Relaxed structures: Bi2O2S

In Bi2O2S, every Bi atom was replaced by P, Sc or Y. Each began in the structure of Bi2O2S, and the atoms and the lattice relaxed within its symmetry.

Bi2O2S (P-3m1), relaxed in LAK (VASP):
{"group": "P-3m1", "cell": {"a": 4.016, "c": 6.866}, "sites": [["Bi", "2d", "1/3", "2/3", 0.2802], ["O", "2d", "1/3", "2/3", 0.6199], ["S", "1a", 0, 0, 0]]}

Bi2O2S (P-3m1), relaxed in PBEsol0 (VASP):
{"group": "P-3m1", "cell": {"a": 3.916, "c": 6.721}, "sites": [["Bi", "2d", "1/3", "2/3", 0.2783], ["O", "2d", "1/3", "2/3", 0.6205], ["S", "1a", 0, 0, 0]]}

Bi2O2S (P-3m1), relaxed in vdW-DF-cx (SIESTA):
{"group": "P-3m1", "cell": {"a": 3.99, "c": 6.826}, "sites": [["Bi", "2d", "1/3", "2/3", 0.2752], ["O", "2d", "1/3", "2/3", 0.623], ["S", "1a", 0, 0, 0]]}

P2O2S (P-3m1), unstable to distortion according to a learned potential, relaxed in PBEsol (Quantum ESPRESSO):
{"group": "P-3m1", "cell": {"a": 4.358, "c": 4.278}, "sites": [["O", "2d", "1/3", "2/3", 0.5762], ["P", "2d", "1/3", "2/3", 0.2277], ["S", "1a", 0, 0, 0]]}

P2O2S (P-3m1), unstable to distortion according to a learned potential, relaxed in LAK (VASP):
{"group": "P-3m1", "cell": {"a": 4.594, "c": 4.63}, "sites": [["O", "2d", "1/3", "2/3", 0.5331], ["P", "2d", "1/3", "2/3", 0.2177], ["S", "1a", 0, 0, 0]]}

P2O2S (P-3m1), unstable to distortion according to a learned potential, relaxed in vdW-DF-cx (SIESTA):
{"group": "P-3m1", "cell": {"a": 4.348, "c": 4.326}, "sites": [["O", "2d", "1/3", "2/3", 0.5955], ["P", "2d", "1/3", "2/3", 0.2419], ["S", "1a", 0, 0, 0]]}

Sc2O2S (P-3m1), relaxed in PBEsol0 (VASP):
{"group": "P-3m1", "cell": {"a": 3.504, "c": 6.207}, "sites": [["O", "2d", "1/3", "2/3", 0.6297], ["S", "1a", 0, 0, 0], ["Sc", "2d", "1/3", "2/3", 0.2862]]}

Sc2O2S (P-3m1), relaxed in vdW-DF-cx (SIESTA):
{"group": "P-3m1", "cell": {"a": 3.522, "c": 6.228}, "sites": [["O", "2d", "1/3", "2/3", 0.6303], ["S", "1a", 0, 0, 0], ["Sc", "2d", "1/3", "2/3", 0.285]]}

Y2O2S (P-3m1), relaxed in r2SCAN (VASP):
{"group": "P-3m1", "cell": {"a": 3.792, "c": 6.601}, "sites": [["O", "2d", "1/3", "2/3", 0.6294], ["S", "1a", 0, 0, 0], ["Y", "2d", "1/3", "2/3", 0.2828]]}

Y2O2S (P-3m1), relaxed in LAK (VASP):
{"group": "P-3m1", "cell": {"a": 3.824, "c": 6.66}, "sites": [["O", "2d", "1/3", "2/3", 0.6294], ["S", "1a", 0, 0, 0], ["Y", "2d", "1/3", "2/3", 0.2824]]}

Y2O2S (P-3m1), relaxed in vdW-DF-cx (SIESTA):
{"group": "P-3m1", "cell": {"a": 3.776, "c": 6.556}, "sites": [["O", "2d", "1/3", "2/3", 0.63], ["S", "1a", 0, 0, 0], ["Y", "2d", "1/3", "2/3", 0.2812]]}

Y2O2S (P-3m1), held on the lattice of Bi2O2S, relaxed in r2SCAN (VASP):
{"group": "P-3m1", "cell": {"a": 3.965, "c": 6.8}, "sites": [["O", "2d", "1/3", "2/3", 0.6256], ["S", "1a", 0, 0, 0], ["Y", "2d", "1/3", "2/3", 0.2888]]}

Y2O2S (P-3m1), held on the lattice of Bi2O2S, relaxed in PBEsol (Quantum ESPRESSO):
{"group": "P-3m1", "cell": {"a": 3.944, "c": 6.768}, "sites": [["O", "2d", "1/3", "2/3", 0.6256], ["S", "1a", 0, 0, 0], ["Y", "2d", "1/3", "2/3", 0.2891]]}

Y2O2S (P-3m1), held on the lattice of Bi2O2S, relaxed in LAK (VASP):
{"group": "P-3m1", "cell": {"a": 4.016, "c": 6.866}, "sites": [["O", "2d", "1/3", "2/3", 0.6252], ["S", "1a", 0, 0, 0], ["Y", "2d", "1/3", "2/3", 0.2891]]}

Y2O2S (P-3m1), held on the lattice of Bi2O2S, relaxed in vdW-DF-cx (SIESTA):
{"group": "P-3m1", "cell": {"a": 3.99, "c": 6.826}, "sites": [["O", "2d", "1/3", "2/3", 0.6252], ["S", "1a", 0, 0, 0], ["Y", "2d", "1/3", "2/3", 0.2888]]}
